Relaxed structures: Al4SbAs3

In Al4SbAs3, a fraction x of the Al atoms was replaced by Ga. Every composition used one cell of 8 atoms with 4 of these sites, and the atoms and the lattice relaxed.

Al4SbAs3 (P-43m), relaxed in SCAN (VASP):
{"group": "P-43m", "cell": {"a": 5.797}, "sites": [["Al", "4e", 0.2593, 0.2593, 0.2593], ["As", "3c", 0, 0.5, 0.5], ["Sb", "1a", 0, 0, 0]]}

Al2Ga2SbAs3 (Cmm2), relaxed in SCAN (VASP):
{"group": "Cmm2", "cell": {"a": 8.187, "b": 8.212, "c": 5.785}, "sites": [["Al", "4e", 0, 0.2581, 0.7405], ["As", "2b", 0, 0.5, 0.9969], ["As", "4c", 0.25, 0.25, 0.5007], ["Ga", "4d", 0.2395, 0.5, 0.2592], ["Sb", "2a", 0, 0, 0.0024]]}

AlGa3SbAs3 (R3m), relaxed in r2SCAN (VASP):
{"group": "R3m", "cell": {"a": 8.19, "c": 10.036}, "sites": [["Al", "3a", 0, 0, 0.2606], ["As", "9b", 0.1668, 0.3336, 0.3327], ["Ga", "9b", 0.0103, 0.5051, 0.2468], ["Sb", "3a", 0, 0, 0.0009]]}

AlGa3SbAs3 (R3m), relaxed in PBEsol (VASP):
{"group": "R3m", "cell": {"a": 8.181, "c": 10.017}, "sites": [["Al", "3a", 0, 0, 0.2608], ["As", "9b", 0.1671, 0.3342, 0.3327], ["Ga", "9b", 0.0102, 0.5051, 0.2467], ["Sb", "3a", 0, 0, 0.0008]]}

Ga4SbAs3 (P-43m), relaxed in SCAN (VASP):
{"group": "P-43m", "cell": {"a": 5.788}, "sites": [["As", "3c", 0, 0.5, 0.5], ["Ga", "4e", 0.2591, 0.2591, 0.2591], ["Sb", "1a", 0, 0, 0]]}
